Crystal record: Sc8AlGaN10 (P-1)

Sc8AlGaN10 was derived from Sc4AlN5 (C2/m; itself made from ScN by substitution) by replacing 50% of the Al by Ga in an ordered pattern.

Method
Structure relaxed by PBE in the program VASP. Also run on that structure: the hybrid HSE06 (VASP). Relaxed separately: the machine-learned potential SevenNet-0.

Computing times, on virtual CPUs of a shared server
Method | k-points | One run
PBE (VASP) | 5×4×4 | 3.6 min on 8 CPUs
r2SCAN (VASP) | 5×4×4 | 4.1 min on 16 CPUs
HSE06 (VASP) | 3×2×2 | 8.6 min on 16 CPUs
SevenNet-0 | n/a | under 1 s on 1 CPU
One run is the wall time to compute the 20-atom cell from scratch, at fixed geometry with those k-points, plus any analysis of its bands, orbitals and charges, which differs between methods.

The HSE06 k-mesh misses a band edge, which was reached by a step of 0.52 eV along the PBE bands.

Structure
{"space_group": "P-1 (No. 2)", "abc_angstrom": [5.449, 6.306, 7.087], "angles": [102.85, 97.78, 106.84], "sites": [["N", "2i", 0.1004, 0.4527, 0.7087], ["N", "2i", 0.8958, 0.0497, 0.3008], ["N", "2i", 0.2878, 0.8398, 0.0948], ["N", "2i", 0.2849, 0.3508, 0.0951], ["N", "2i", 0.4992, 0.2504, 0.4981], ["Ga", "1a", 0, 0, 0], ["Al", "1c", 0, 0.5, 0], ["Sc", "2i", 0.1971, 0.3987, 0.3963], ["Sc", "2i", 0.197, 0.898, 0.3961], ["Sc", "2i", 0.5997, 0.699, 0.1977], ["Sc", "2i", 0.5987, 0.1993, 0.1978]]}

Properties
Property | Method and value
Band gap (eV) | PBE gives 0.35, HSE06 gives 1.41
Formation energy (eV/atom) | PBE gives −1.602, SevenNet-0 gives −1.681
Volume per atom (Å³) | PBE gives 11.10, SevenNet-0 gives 11.02
Bulk modulus (GPa) | SevenNet-0 gives 206

In PBE the gap is indirect; the valence edge is mainly N p; the conduction edge is mainly Sc d.

Stability
At 0 K, SevenNet-0 finds no imaginary vibration in a supercell of 80 atoms.